Computed properties of W2TaS2Se2Te2 (P3m1)

W2TaS2Se2Te2 was modelled from W2MoS2Se2Te2 (P3m1) by replacing Mo by Ta.

The geometry is from r2SCAN+D3(BJ) (VASP, 450 eV cutoff) under symmetry constraints. Single-point runs followed with the hybrid HSE06+D3(BJ) (VASP) and HLE17 (VASP).

Computing times, on virtual CPUs of a shared Intel Xeon server
Method | k-points | One run
r2SCAN+D3(BJ) (VASP) | 11×11×2 | not given
r2SCAN+D3(BJ) (GPAW) | 11×11×2 | 1.8 min on 8 CPUs
HLE17 (VASP) | 11×11×2 | not given
r2SCAN (GPAW) | 11×11×2 | 8.4 min on 2 CPUs
HSE06+D3(BJ) (VASP) | 10×10×2 | not given
One run is the wall time to compute the 9-atom cell from scratch, at fixed geometry with those k-points, plus any analysis of its bands, orbitals and charges, which differs between methods. HSE06+D3(BJ) (VASP) takes its exact exchange from every second k-point along each axis.

A machine-learned potential finds that this structure, once disturbed, distorts and gains at least 9 meV per atom. The formation energy's elemental references include the S8 molecule. HSE06+D3(BJ) tends to make a metal's bands too wide and its moments too large, so a GGA is often nearer to measurement. HLE17 is the meta-GGA TPSS with its exchange raised by a quarter and its correlation halved, for band gaps. The density of states is a broadened average over interpolated bands, and can be 20% or more from the value at the Fermi level itself.

Property | Method and value
Formation energy (eV/atom) | r2SCAN+D3(BJ) gives −0.553
Volume per atom (Å³) | r2SCAN+D3(BJ) gives 21.86
Density of states at E_F (states/eV per atom) | r2SCAN+D3(BJ) gives 0.49, HSE06+D3(BJ) gives 0.38, HLE17 gives 0.56

It has no band gap in r2SCAN+D3(BJ), and the states at the Fermi level are mainly Ta d and Te p. It has none in HSE06+D3(BJ) either.

The crystal is trigonal, P3m1 (No. 156), with a = 3.308 Å, c = 20.764 Å. Its sites are S 1b (1/3, 2/3, 0.0766), 1b (1/3, 2/3, 0.9305); Se 1a (0, 0, 0.2276), 1a (0, 0, 0.3878); Ta 1a (0, 0, 0.6474); Te 1b (1/3, 2/3, 0.5497), 1b (1/3, 2/3, 0.7453); W 1a (0, 0, 0.0035), 1b (1/3, 2/3, 0.3076).